Relaxed structures: ZrPtZnIn

Films of ZrPtZnIn with (110) faces were cut to different thicknesses. Each has the bulk's composition, and bare surfaces. The in-plane lattice was held at the bulk's, and all atoms relaxed.

ZrPtZnIn (F-43m), relaxed in PBEsol:
{"group": "F-43m", "cell": {"a": 6.547}, "sites": [["In", "4b", 0, 0, 0.5], ["Pt", "4c", 0.25, 0.25, 0.25], ["Zn", "4d", 0.25, 0.25, 0.75], ["Zr", "4a", 0, 0, 0]]}

The (110) surface of ZrPtZnIn (F-43m), 4.6 Å film, relaxed in r2SCAN:
8
Lattice="6.5903 0 0 0 4.66 0 0 0 15.3148" pbc="T T F"
Zn 1.908 0 5.906
In 6.584 2.33 6.239
Pt 4.696 0 6.543
Zr 3.287 2.33 6.91
Zr 6.582 0 8.405
Pt 1.401 2.33 8.771
In 3.289 0 9.076
Zn 5.203 2.33 9.408

The (110) surface of ZrPtZnIn (F-43m), 4.6 Å film, relaxed in PBEsol:
8
Lattice="6.5467 0 0 0 4.6292 0 0 0 15.3148" pbc="T T F"
Zn 1.906 0 5.968
In 6.517 2.315 6.257
Pt 4.656 0 6.533
Zr 3.287 2.315 6.951
Zr 0.014 0 8.364
Pt 1.383 2.315 8.782
In 3.244 0 9.057
Zn 5.179 2.315 9.347

The (110) surface of ZrPtZnIn (F-43m), 6.9 Å film, relaxed in r2SCAN:
12
Lattice="6.5903 0 0 0 4.66 0 0 0 17.6295" pbc="T T F"
Zn 1.579 0 5.968
In 0.033 2.33 6.292
Zr 3.288 2.33 6.672
Pt 4.919 0 6.783
Zr 0.09 0 8.815
In 3.148 0 8.815
Pt 1.605 2.33 8.815
Zn 5.173 2.33 8.815
Pt 4.919 0 10.846
Zr 3.288 2.33 10.958
In 0.033 2.33 11.338
Zn 1.579 0 11.662

The (110) surface of ZrPtZnIn (F-43m), 6.9 Å film, relaxed in PBEsol:
12
Lattice="6.5467 0 0 0 4.6292 0 0 0 17.6295" pbc="T T F"
Zn 1.595 0 6.032
In 0.025 2.315 6.305
Zr 3.279 2.315 6.691
Pt 4.876 0 6.783
Zr 0.075 0 8.815
In 3.118 0 8.815
Pt 1.582 2.315 8.815
Zn 5.134 2.315 8.815
Pt 4.876 0 10.847
Zr 3.279 2.315 10.939
In 0.025 2.315 11.325
Zn 1.595 0 11.597

The (110) surface of ZrPtZnIn (F-43m), 9.3 Å film, relaxed in r2SCAN:
16
Lattice="6.5903 0 0 0 4.66 0 0 0 19.9443" pbc="T T F"
Zn 1.614 0 5.873
In 0.039 2.33 6.281
Zr 3.248 2.33 6.61
Pt 4.899 0 6.781
Zn 5.028 2.33 8.704
Zr 0.078 0 8.775
Pt 1.644 2.33 8.817
In 3.221 0 8.879
Pt 4.94 0 11.127
In 6.516 2.33 11.065
Zn 1.733 0 11.24
Zr 3.373 2.33 11.17
Pt 1.604 2.33 13.163
Zr 6.543 0 13.334
In 3.334 0 13.663
Zn 4.909 2.33 14.071

The (110) surface of ZrPtZnIn (F-43m), 9.3 Å film, relaxed in PBEsol:
16
Lattice="6.5467 0 0 0 4.6292 0 0 0 19.9443" pbc="T T F"
Zn 1.622 0 5.953
In 0.038 2.315 6.305
Zr 3.236 2.315 6.635
Pt 4.858 0 6.789
Zn 4.995 2.315 8.716
Zr 0.071 0 8.787
Pt 1.626 2.315 8.824
In 3.193 0 8.883
Pt 4.9 0 11.12
In 6.466 2.315 11.061
Zn 1.722 0 11.229
Zr 3.345 2.315 11.158
Pt 1.585 2.315 13.155
Zr 6.509 0 13.309
In 3.311 0 13.639
Zn 4.896 2.315 13.991
